Relaxed structures: NbCo3

Films of NbCo3 with (0001) faces were cut to different thicknesses. Each has the bulk's composition, and bare surfaces. The in-plane lattice was held at the bulk's, and all atoms relaxed.

The (0001) surface of NbCo3 (P63/mmc), 4.1 Å film, relaxed in PBE (GPAW):
8
Lattice="5.1681 0 0 -2.5841 4.4757 0 0 0 15.0724" pbc="T T F"
Nb 2.584 1.492 6.543
Co 0 1.519 6.572
Co -1.269 3.716 6.572
Co 1.269 3.716 6.572
Co 1.316 0.76 8.5
Co 3.853 0.76 8.5
Nb 0 2.984 8.53
Co 2.584 2.957 8.5

The (0001) surface of NbCo3 (P63/mmc), 6.2 Å film, relaxed in PBE (GPAW):
12
Lattice="5.1681 0 0 -2.5841 4.4757 0 0 0 17.1448" pbc="T T F"
Co 0 1.5 6.54
Co -1.285 3.726 6.54
Co 1.285 3.726 6.54
Nb 2.584 1.492 6.589
Co 1.226 0.708 8.572
Co 3.942 0.708 8.572
Nb 0 2.984 8.572
Co 2.584 3.06 8.572
Co 0 1.5 10.605
Nb 2.584 1.492 10.556
Co -1.285 3.726 10.605
Co 1.285 3.726 10.605

The (0001) surface of NbCo3 (P63/mmc), 8.3 Å film, relaxed in PBE (GPAW):
16
Lattice="5.1681 0 0 -2.5841 4.4757 0 0 0 19.2172" pbc="T T F"
Co 0 1.495 6.542
Co -1.289 3.728 6.542
Co 1.289 3.728 6.542
Nb 2.584 1.492 6.582
Co 1.226 0.708 8.557
Co 3.942 0.708 8.557
Nb 0 2.984 8.579
Co 2.584 3.06 8.557
Nb 2.584 1.492 10.638
Co 0 1.416 10.66
Co -1.358 3.768 10.66
Co 1.358 3.768 10.66
Nb 0 2.984 12.635
Co 1.295 0.748 12.675
Co 3.873 0.748 12.675
Co 2.584 2.981 12.675
